Crystal record: Co3Pt2Si10 (I4/mmm)

This crystal was modelled from Co3Ni2Si10 (I4/mmm; itself made from CoSi2 by substitution) by replacing Ni by Pt.

Structure relaxed by r2SCAN in the program VASP. Relaxed separately: PBEsol (VASP) and the machine-learned potential PET-OMat-S.

Computing times, on virtual CPUs of a shared Intel Xeon server
Method | k-points | One run
r2SCAN (VASP) | 8×8×8 | 3.4 min on 8 CPUs
PBEsol (VASP) | 8×8×8 | 3.4 min on 2 CPUs
SCAN (VASP) | 8×8×8 | 9.2 min on 4 CPUs
PET-OMat-S | n/a | under 1 s on 1 CPU
One run is the wall time to compute the 15-atom cell from scratch, at fixed geometry with those k-points, plus any analysis of its bands, orbitals and charges, which differs between methods.

The properties listed below are for a state with no moment on Co. The density of states is a broadened average over interpolated bands, and can be 20% or more from the value at the Fermi level itself.

Property | r2SCAN | PBEsol | PET-OMat-S
Formation energy (eV/atom) | −0.444 | −0.569 | −0.459
Volume per atom (Å³) | 13.73 | 13.74 | 14.10
Bulk modulus (GPa) | n/a | n/a | 145
Density of states within 0.4 eV of E_F (states/eV per atom) | 0.22 | 0.24 | n/a

It has no band gap in r2SCAN.

At 0 K, PET-OMat-S finds no imaginary vibration in a supercell of 60 atoms.

The crystal is tetragonal (I4/mmm). Its primitive cell in fractional coordinates:
a, b, c = 3.789, 3.789, 14.595 Å; α, β, γ = 97.46°, 82.54°, 90°
Si 0.4542 0.0458 0.0916
Si 0.3414 0.1586 0.3172
Si 0.0458 0.4542 0.9084
Si 0.9542 0.5458 0.0916
Si 0.6586 0.8414 0.6828
Si 0.5458 0.9542 0.9084
Si 0.25 0.25 0.5
Si 0.1586 0.3414 0.6828
Si 0.8414 0.6586 0.3172
Si 0.75 0.75 0.5
Co 0.7969 0.2031 0.4063
Co 0 0 0
Co 0.2031 0.7969 0.5937
Pt 0.3982 0.6018 0.2035
Pt 0.6018 0.3982 0.7965